Crystal record: LaAu2ZnIn (P4/nmm)

LaAu2ZnIn was modelled from LaAu2GaSn (P4/nmm) by replacing Ga by Zn, then replacing Sn by In.

Method
VASP relaxed the cell in r2SCAN, with PBE PAW potentials (Zn, In_d, La, Au), a 500 eV cutoff, Gaussian smearing of 0.1 eV. A copy was also relaxed with PBEsol (VASP) and the machine-learned potential MACE-MPA-0.

Computing times, on virtual CPUs of a shared Intel Xeon server
Method | k-points | One run
r2SCAN (VASP) | 6×6×3 | 2.5 min on 6 CPUs
PBEsol (VASP) | 6×6×3 | 4.6 min on 1 CPU
mBEEF (VASP) | 6×6×3 | 7.7 min on 2 CPUs
MACE-MPA-0 | n/a | under 1 s on 1 CPU
One run is the wall time to compute the 10-atom cell from scratch, at fixed geometry with those k-points, plus any analysis of its bands, orbitals and charges, which differs between methods.

A machine-learned potential finds that this structure, once disturbed, distorts and gains at least 37 meV per atom. In a related crystal, the density of states at E_F still moved on a denser k-mesh. The density of states is a broadened average over interpolated bands, and can be 20% or more from the value at the Fermi level itself.

Structure
Tetragonal, P4/nmm (No. 129, origin choice 1), with a = 4.785 Å, c = 9.902 Å
Zn 2b (0, 0, 1/2)
In 2c (0, 1/2, 0.140)
La 2c (1/2, 0, 0.245)
Au 2a (0, 0, 0), 2c (0, 1/2, 0.409)

Properties
Property | Method and value
Formation energy (eV/atom) | r2SCAN gives −0.628, PBEsol gives −0.540, MACE-MPA-0 gives −0.540
Volume per atom (Å³) | r2SCAN gives 22.67, PBEsol gives 22.05, MACE-MPA-0 gives 23.23
Density of states at E_F (states/eV per atom) | r2SCAN gives 0.60, PBEsol gives 0.64

It has no band gap in r2SCAN.

Stability
At 0 K, MACE-MPA-0 finds a vibration that is very soft or unstable.